Relaxed structures: Fe3Pd5

The amount of Cu in Fe3Pd5 was varied, by putting it in place of one Fe atom (site 1 of 2) in cells of 32 and 16 atoms. In each cell the atoms and the lattice relaxed.

Cu substituting for Fe (site 1 of 2) in Fe3Pd5 (P4/mmm), 8.33% Cu, spin-polarized, relaxed in PBEsol:
{"group": "I4/mmm", "cell": {"a": 5.403, "c": 29.732}, "sites": [["Cu", "2a", 0, 0, 0], ["Fe", "2b", 0, 0, 0.5], ["Fe", "4c", 0, 0.5, 0], ["Fe", "16m", 0.249, 0.249, 0.3116], ["Pd", "4d", 0, 0.5, 0.25], ["Pd", "4e", 0, 0, 0.1284], ["Pd", "4e", 0, 0, 0.2496], ["Pd", "4e", 0, 0, 0.372], ["Pd", "8g", 0, 0.5, 0.1286], ["Pd", "16m", 0.2498, 0.2498, 0.0594]]}

Cu substituting for Fe (site 1 of 2) in Fe3Pd5 (P4/mmm), 16.7% Cu, spin-polarized, relaxed in PBEsol:
{"group": "I4/mmm", "cell": {"a": 3.828, "c": 29.591}, "sites": [["Cu", "2a", 0, 0, 0], ["Fe", "2b", 0, 0, 0.5], ["Fe", "8g", 0, 0.5, 0.1883], ["Pd", "4e", 0, 0, 0.1279], ["Pd", "4e", 0, 0, 0.2501], ["Pd", "4e", 0, 0, 0.3715], ["Pd", "8g", 0, 0.5, 0.0591]]}
